Orthorhombic MnCu7Sb4 from first principles

The starting structure is that of Cu2Sb (P4/nmm), with 1/8 of the Cu replaced by Mn in one ordered arrangement.

How was it computed?
The geometry is from PBE (VASP, 500 eV cutoff) under symmetry constraints. Values from the machine-learned potential PET-OMat-S follow a separate relaxation.

Computing times, on virtual CPUs of a shared server
Method | k-points | One run
PBE (VASP) | 8×5×5 | 3.3 min on 8 CPUs
PET-OMat-S | n/a | under 1 s on 1 CPU
One run is the wall time to compute the 12-atom cell from scratch, at fixed geometry with those k-points, plus any analysis of its bands, orbitals and charges, which differs between methods.

The density of states is a broadened average over interpolated bands, and can be 20% or more from the value at the Fermi level itself. The formation energy's elemental references include antiferromagnetic fcc Mn. The spins were started parallel, and another order may lie lower. The k-mesh alone can make changes of about 3% in the density of states, so its trend here is hardly resolved.

Where are the atoms?
The crystal is orthorhombic (Amm2). Its primitive cell in extended XYZ format, in Å:
12
Lattice="0 4.0331 0 6.2105 0 4.0246 6.2105 0 -4.0246" pbc="T T T"
Mn 9.307 2.017 0
Cu 3.1 0 1.981
Cu 3.127 2.017 0
Cu 7.655 2.017 -2.044
Cu 10.954 0 0
Cu 3.1 0 -1.981
Cu 7.655 2.017 2.044
Cu 4.794 0 0
Sb 4.97 2.017 -2.04
Sb 1.217 0 0
Sb 4.97 2.017 2.04
Sb 7.465 0 0

What is known of its stability?
At 0 K, PET-OMat-S finds no imaginary vibration in a supercell of 24 atoms.

What does the calculation predict?
Property | Method and value
Formation energy (eV/atom) | PBE gives 0.019, PET-OMat-S gives 0.008
Spin moment per atom (μB) | PBE gives 0.27
Volume per atom (Å³) | PBE gives 16.80, PET-OMat-S gives 16.62
Bulk modulus (GPa) | PET-OMat-S gives 93
Density of states within 0.4 eV of E_F (states/eV per atom) | PBE gives 0.40

It has no band gap in PBE, and the states at the Fermi level are mainly Cu d, Mn d and Sb p.